Relaxed structures: Nb2CN

The C and N atoms of Nb2CN were arranged in different patterns on the sites that they share. All patterns used one cell of 16 atoms with 8 of these sites, and the atoms and the lattice relaxed.

Nb2CN (Imma), relaxed in PBEsol (VASP):
{"group": "Imma", "cell": {"a": 6.252, "b": 8.836, "c": 6.248}, "sites": [["C", "4b", 0, 0, 0.5], ["C", "4c", 0.25, 0.25, 0.25], ["N", "4a", 0, 0, 0], ["N", "4d", 0.25, 0.25, 0.75], ["Nb", "4e", 0, 0.25, 0.0139], ["Nb", "4e", 0, 0.25, 0.492], ["Nb", "8g", 0.25, 0.0067, 0.25]]}

Nb2CN (Fd-3m), relaxed in PBEsol (VASP):
{"group": "Fd-3m", "origin": 2, "cell": {"a": 8.843}, "sites": [["C", "16c", 0, 0, 0], ["N", "16d", 0, 0, 0.5], ["Nb", "32e", 0.0048, 0.0048, 0.2452]]}
